Crystal record: ScTi2TaO8 (I-4)

The starting structure is that of ZrSiO4 (I4_1/a), with Zr replaced by equal parts of Sc and Ta and Si replaced by Ti in one ordered arrangement.

We optimised the atoms and lattice with plane-wave PBE in VASP, keeping the symmetry. We then ran the hybrid r2SCANh (VASP) and r2SCAN (VASP) on the result. For comparison we relaxed it with the machine-learned potential SevenNet-l3i5+D3(BJ).

Computing times, on virtual CPUs of a shared server
Method | k-points | One run
PBE (VASP) | 6×6×6 | 3.8 min on 1 CPU
r2SCAN (VASP) | 6×6×6 | 5.1 min on 2 CPUs
r2SCANh (VASP) | 3×3×3 | 6 min on 6 CPUs
SevenNet-l3i5+D3(BJ) | n/a | 1.6 s on 1 CPU
One run is the wall time to compute the 12-atom cell from scratch, at fixed geometry with those k-points, plus any analysis of its bands, orbitals and charges, which differs between methods.

A machine-learned potential finds that this structure, once disturbed, distorts and gains at least 13 meV per atom.

Property | Method and value
Band gap (eV) | PBE gives 2.85, r2SCANh gives 4.11, r2SCAN gives 3.26
Formation energy (eV/atom) | PBE gives −3.049, SevenNet-l3i5+D3(BJ) gives −3.083
Volume per atom (Å³) | PBE gives 10.58, SevenNet-l3i5+D3(BJ) gives 10.32
Harmonic-mean hole mass (m_e) | PBE gives 1.81

In PBE the gap is indirect; the valence edge is mainly O p; the conduction edge is mainly Ti d and Ta d.

At 0 K, SevenNet-l3i5+D3(BJ) finds it unstable against strain.

data_ScTi2TaO8
_symmetry_space_group_name_H-M 'I-4'
_symmetry_Int_Tables_number 82
_cell_length_a 4.925
_cell_length_b 4.925
_cell_length_c 10.469
_cell_angle_alpha 90
_cell_angle_beta 90
_cell_angle_gamma 90
loop_
_atom_site_label
_atom_site_fract_x
_atom_site_fract_y
_atom_site_fract_z
O1 0.2708 0.2992 0.1695
O2 0.3157 0.2314 0.4104
Sc1 0 0 0.5
Ti1 0 0 0
Ti2 0 0.5 0.25
Ta1 0.5 0 0.25

Sc has 8 O at 2.14 to 2.32 Å; Ta has 8 O at 2.04 to 2.22 Å; Ti has 4 O at 1.86 Å.